Relaxed structures: HfZr5N6

Shear strain was applied to HfZr5N6 between [0001] and [1-100]. The strain is the decrease of the right angle between them, in hundredths of a radian. Only the atoms relaxed in the strained cells.

HfZr5N6 (P-6m2), relaxed in PBEsol (Quantum ESPRESSO):
{"group": "P-6m2", "cell": {"a": 3.156, "c": 16.297}, "sites": [["Hf", "1a", 0, 0, 0], ["N", "2i", "2/3", "1/3", 0.0817], ["N", "2i", "2/3", "1/3", 0.2493], ["N", "2i", "2/3", "1/3", 0.4165], ["Zr", "1d", "1/3", "2/3", 0.5], ["Zr", "2g", 0, 0, 0.333], ["Zr", "2h", "1/3", "2/3", 0.1661]]}

HfZr5N6 (P-6m2), +0.75% shear strain between [0001] and [1-100], relaxed in PBEsol (Quantum ESPRESSO):
{"group": "Cm", "cell": {"a": 5.467, "b": 3.156, "c": 16.297, "beta": 90.43}, "sites": [["Hf", "2a", 0.1666, 0.5, 0.4167], ["N", "2a", 0, 0, 0.666], ["N", "2a", 0, 0, 0.8332], ["N", "2a", 0.0001, 0, 0.335], ["N", "2a", 0.4999, 0.5, 0.4984], ["N", "2a", 0.5, 0.5, 0.0002], ["N", "2a", 0.5, 0.5, 0.1674], ["Zr", "2a", 0.1667, 0.5, 0.7497], ["Zr", "2a", 0.1667, 0.5, 0.0836], ["Zr", "2a", 0.3333, 0, 0.5827], ["Zr", "2a", 0.3333, 0, 0.9167], ["Zr", "2a", 0.3334, 0, 0.2506]]}

HfZr5N6 (P-6m2), +1.5% shear strain between [0001] and [1-100], relaxed in PBEsol (Quantum ESPRESSO):
{"group": "Cm", "cell": {"a": 5.467, "b": 3.156, "c": 16.297, "beta": 90.86}, "sites": [["Hf", "2a", 0.1666, 0.5, 0.4167], ["N", "2a", 0, 0, 0.8332], ["N", "2a", 0, 0, 0.666], ["N", "2a", 0.0001, 0, 0.335], ["N", "2a", 0.4999, 0.5, 0.4984], ["N", "2a", 0.5, 0.5, 0.0002], ["N", "2a", 0.5, 0.5, 0.1674], ["Zr", "2a", 0.1666, 0.5, 0.7497], ["Zr", "2a", 0.1666, 0.5, 0.0837], ["Zr", "2a", 0.3333, 0, 0.5827], ["Zr", "2a", 0.3334, 0, 0.9167], ["Zr", "2a", 0.3334, 0, 0.2506]]}

HfZr5N6 (P-6m2), +2.25% shear strain between [0001] and [1-100], relaxed in PBEsol (Quantum ESPRESSO):
{"group": "Cm", "cell": {"a": 5.467, "b": 3.156, "c": 16.298, "beta": 91.29}, "sites": [["Hf", "2a", 0.1665, 0.5, 0.4167], ["N", "2a", 0, 0, 0.8332], ["N", "2a", 0, 0, 0.666], ["N", "2a", 0, 0, 0.1674], ["N", "2a", 0.0002, 0, 0.335], ["N", "2a", 0.4998, 0.5, 0.4984], ["N", "2a", 0.5, 0.5, 0.0002], ["Zr", "2a", 0.1665, 0.5, 0.7497], ["Zr", "2a", 0.1666, 0.5, 0.0836], ["Zr", "2a", 0.3334, 0, 0.5827], ["Zr", "2a", 0.3335, 0, 0.9167], ["Zr", "2a", 0.3335, 0, 0.2506]]}
